Crystal record: CdPbSnSe3 (P3m1)

This crystal was derived from MgPbSnSe3 (P3m1; itself made from PbSe by substitution) by replacing Mg by Cd.

How was it computed?
The geometry is from PBEsol (VASP, 450 eV cutoff) under symmetry constraints. Single-point runs followed with the hybrid HSE03 (VASP). Values from the machine-learned potential PET-OMAD-S and LAK (VASP) follow a separate relaxation.

Computing times, on virtual CPUs of a shared Intel Xeon server
Method | k-points | One run
PBEsol (VASP) | 10×10×4 | 2.1 min on 1 CPU
LAK (VASP) | 10×10×4 | 3.4 min on 2 CPUs
HSE03 (VASP) | 6×6×2 | 6.4 min on 8 CPUs
PET-OMAD-S | n/a | under 1 s on 1 CPU
One run is the wall time to compute the 6-atom cell from scratch, at fixed geometry with those k-points, plus any analysis of its bands, orbitals and charges, which differs between methods.

Spin-orbit coupling is left out of the properties listed below, though the crystal holds Pb.

Where are the atoms?
The crystal is trigonal (P3m1). Its primitive cell in fractional coordinates:
a, b, c = 4.187, 4.187, 10.149 Å; α, β, γ = 90°, 90°, 120°
Cd 0.6667 0.3333 0.3357
Se 0.3333 0.6667 0.1891
Se 0 0 0.4866
Se 0.6667 0.3333 0.8261
Sn 0.3333 0.6667 0.657
Pb 0 0 0.0056

Cd has 6 Se at 2.84 to 2.86 Å; Sn has 6 Se at 2.96 to 2.97 Å; Pb has 6 Se at 3.03 to 3.05 Å.

What does the calculation predict?
Property | PBEsol | HSE03 | PET-OMAD-S | LAK
Band gap (eV) | 0.08 | 0.42 | n/a | 1.24
Formation energy (eV/atom) | −0.477 | n/a | −0.481 | −0.566
Volume per atom (Å³) | 25.68 | n/a | 25.60 | 30.26
Bulk modulus (GPa) | 60 | n/a | 55 | n/a
Harmonic-mean hole mass (m_e) | n/a | n/a | n/a | 0.65
Shear modulus (GPa) | 24 | n/a | 23 | n/a

Local-orbital BLYP in the program SIESTA disagrees on the harmonic-mean hole mass, giving 0.40 m_e.

What is known of its stability?
At 0 K, PBEsol finds no imaginary vibration at the zone centre.